Orthorhombic NbMo3 from first principles

This crystal was derived from TiMo3 (Immm) by replacing Ti by Nb.

How was it computed?
The geometry is from r2SCAN (our DFT code, 500 eV cutoff) under symmetry constraints. Values from the hybrid HSE06 (our DFT code) follow a separate relaxation.

Computing times, on virtual CPUs of a shared AMD EPYC server
Method | k-points | One run
r2SCAN (our DFT code) | 11×11×11 | 49 s on 1 CPU
LAK (VASP) | 11×11×11 | not given
mBEEF (VASP) | 11×11×11 | not given
HSE06 (our DFT code) | 9×9×9 | 47 s on 4 CPUs
HSE03 (our DFT code) | 9×9×9 | 47 s on 4 CPUs
One run is the wall time to compute the 4-atom cell from scratch, at fixed geometry with those k-points, plus any analysis of its bands, orbitals and charges, which differs between methods.

The plasma energy is the unscreened one, from the bands' slopes on the Fermi surface, which was sampled on a fine grid of its own, and not on the k-mesh. It is not the plasmon's energy, which is shifted by transitions between bands. Among metals that have been measured, Drude fits to optical data mostly come within 10% of such values for simple and noble metals. They are up to about 40% lower for transition metals and their compounds, and lower still for strongly correlated ones. The mean over directions is a root mean square. The resistivity is only the part that phonons cause in a perfect, ordered crystal, by the Boltzmann equation with harmonic phonons and no thermal expansion. In tests, half of 74 compounds measured 1.1 to 2 times r2SCAN's value, or 1.2 to 2.1 times PBEsol's, in part from their defects. A quarter measured more, carbides often several times as much, and a few about a third less than was computed. The mean over directions is the inverse of the mean conductivity, and is near a polycrystal's value. HSE06 tends to make a metal's bands too wide and its moments too large, so a GGA is often nearer to measurement.

Where are the atoms?
{"space_group": "Immm (No. 71)", "abc_angstrom": [3.182, 4.502, 9.017], "angles": [90, 90, 90], "sites": [["Nb", "2a", 0, 0, 0], ["Mo", "2c", 0, 0, 0.5], ["Mo", "4j", 0, 0.5, 0.2469]]}

What is known of its stability?
At 0 K, r2SCAN finds no imaginary vibration in a supercell of 256 atoms.

What does the calculation predict?
Method | Formation energy (eV/atom) | Volume per atom (Å³) | Resistivity from phonons at 300 K (mean over directions), in μΩ cm | Drude plasma energy (mean over directions), in eV
r2SCAN | −0.090 | 16.15 | 4.74 | 7.60
HSE06 | −0.101 | 15.93 | n/a | n/a

It has no band gap in r2SCAN, and the states at the Fermi level are mainly Mo d. It has none in HSE06 or HSE03 either.